Crystal record: Fe5Co2In12 (P-1)

The starting structure is that of Fe7Al12 (P-1), with the Fe on one of its sites replaced by Co, and Al replaced by In.

Method
VASP relaxed the atoms and the lattice in PBE, with PBE PAW potentials (Fe_pv, Co, In_d), a 520 eV cutoff, Gaussian smearing of 0.1 eV and 5×4×3 k-points along the computed cell's own vectors. The spins are collinear and spin–orbit coupling is left out, so no moment has an orbital part. An atom's moment is the part within a sphere round it, so the atoms' moments needn't add up to the cell's. In a test, such moments on V to Ni lay typically 0.2 to 0.4 μB from measured ordered moments. In a test, a search of spin orders like the one below ended with antiparallel spins for three in four known antiferromagnets, and with parallel ones for seven in eight ferromagnets.

Computing times, on virtual CPUs of a shared Intel Xeon server
Method | k-points | Work | Runs | Total CPU time
PBE (VASP) | 5×4×3 | 1 cell of 19 atoms, relaxed | 7 | 12 h
A total includes any relaxation, mostly from another method's geometry, and further runs for band edges, spin states, other properties or references, whose cells and meshes can differ.

The PBE formation energy is against the pure elements, each relaxed by the same method, and has no fitted corrections. In a test on known compounds, such values lay typically 0.05 eV per atom from measured enthalpies, and over 0.18 in one case of ten.

Structure
The crystal is triclinic, P-1 (No. 2), with a = 5.542 Å, b = 6.670 Å, c = 9.918 Å, α = 87.5°, β = 79.3°, γ = 84.7°. These and the sites are of the conventional cell, and the computed one has 19 atoms.

Element | Site | Position | Spin moment in PBE (μB)
Fe | 2i | 0.0841, 0.3594, 0.0821 | 2.30
Fe | 2i | 0.5565, 0.1606, 0.5657 | 2.41
Fe | 1a | 0, 0, 0 | 2.38
Co | 2i | 0.3000, 0.5188, 0.5743 | 1.11
In | 2i | 0.2814, 0.5098, 0.3005 | −0.04
In | 2i | 0.7331, 0.1507, 0.2869 | −0.04
In | 2i | 0.0821, 0.2011, 0.5116 | −0.05
In | 2i | 0.6284, 0.3026, 0.0117 | −0.05
In | 2i | 0.2126, 0.2971, 0.8116 | −0.06
In | 2i | 0.2737, 0.0094, 0.2042 | −0.05

Results
Property | Method and value
Net spin moment of the 19-atom cell | PBE gives 13.10 μB
Formation energy | PBE gives 0.161 eV/atom
Volume | PBE gives 18.87 Å³ per atom

In PBE the state given has parallel spins, and no gap or one of under 0.1 eV. Its spins started with sizes of 3 μB on Fe and 2.5 μB on Co. The crystal was first relaxed from a start with parallel spins, and two other patterns of signs were then tried at that geometry. The first state is the one given. The nearest other had antiparallel spins that don't cancel, with a net moment of 0.21 μB for this cell, and lay 21 meV per atom of Co or Fe above it. An order that wasn't tried may lie lower. The relaxation kept the symmetry of the atoms and their starting spins. Any distortions of under 0.02 Å were then averaged out.

As the formation energy is positive, the crystal is unstable against its elements in this method.